Crystal record: NbW2SnS8 (P-6m2)

This crystal was modelled from NbMo2SnS8 (P-6m2; itself made from MoS2 by substitution) by replacing Mo by W.

Structure relaxed by PBE+D3(BJ) in the program VASP.

Computing times, on virtual CPUs of a shared server
Method | k-points | One run
PBE+D3(BJ) (VASP) | 11×11×2 | 2.8 min on 4 CPUs
One run is the wall time to compute the 12-atom cell from scratch, at fixed geometry with those k-points, plus any analysis of its bands, orbitals and charges, which differs between methods.

The density of states is a broadened average over interpolated bands, and can be 20% or more from the value at the Fermi level itself. The formation energy's elemental references include the S8 molecule.

The crystal is hexagonal (P-6m2). Its primitive cell in fractional coordinates:
a, b, c = 3.294, 3.294, 23.938 Å; α, β, γ = 90°, 90°, 120°
S 0.6667 0.3333 0.9308
S 0 0 0.8128
S 0.6667 0.3333 0.0692
S 0 0 0.6853
S 0.6667 0.3333 0.4346
S 0 0 0.3147
S 0.6667 0.3333 0.5654
S 0 0 0.1872
Nb 0 0 0.5
W 0.6667 0.3333 0.749
W 0.6667 0.3333 0.251
Sn 0 0 0

Property | PBE+D3(BJ)
Formation energy (eV/atom) | −0.750
Volume per atom (Å³) | 18.74
Density of states within 0.4 eV of E_F (states/eV per atom) | 0.24

It has no band gap in PBE+D3(BJ), and the states at the Fermi level are mainly Nb d and S p. The tight-binding model GFN1-xTB disagrees on the volume per atom, giving 16.89 Å³.